Relaxed structures: MgLaSn

In MgLaSn, every Mg atom was replaced by Al, Zn or Ag. Each began in the structure of MgLaSn, and the atoms and the lattice relaxed within its symmetry.

AlLaSn (I4/mmm), relaxed in PBEsol:
{"group": "I4/mmm", "cell": {"a": 4.503, "c": 15.321}, "sites": [["Al", "4c", 0, 0.5, 0], ["La", "4e", 0, 0, 0.1523], ["Sn", "4e", 0, 0, 0.368]]}

ZnLaSn (I4/mmm), relaxed in PBEsol:
{"group": "I4/mmm", "cell": {"a": 4.442, "c": 15.424}, "sites": [["La", "4e", 0, 0, 0.1579], ["Sn", "4e", 0, 0, 0.3757], ["Zn", "4c", 0, 0.5, 0]]}

AgLaSn (I4/mmm), relaxed in r2SCAN:
{"group": "I4/mmm", "cell": {"a": 4.542, "c": 15.842}, "sites": [["Ag", "4c", 0, 0.5, 0], ["La", "4e", 0, 0, 0.1645], ["Sn", "4e", 0, 0, 0.382]]}

AgLaSn (I4/mmm), relaxed in PBEsol:
{"group": "I4/mmm", "cell": {"a": 4.472, "c": 15.592}, "sites": [["Ag", "4c", 0, 0.5, 0], ["La", "4e", 0, 0, 0.1666], ["Sn", "4e", 0, 0, 0.3839]]}

ZnLaSn (I4/mmm), held on the lattice of MgLaSn, relaxed in r2SCAN:
{"group": "I4/mmm", "cell": {"a": 4.581, "c": 16.574}, "sites": [["La", "4e", 0, 0, 0.1528], ["Sn", "4e", 0, 0, 0.3749], ["Zn", "4c", 0, 0.5, 0]]}

ZnLaSn (I4/mmm), held on the lattice of MgLaSn, relaxed in PBEsol:
{"group": "I4/mmm", "cell": {"a": 4.529, "c": 16.335}, "sites": [["La", "4e", 0, 0, 0.154], ["Sn", "4e", 0, 0, 0.3757], ["Zn", "4c", 0, 0.5, 0]]}
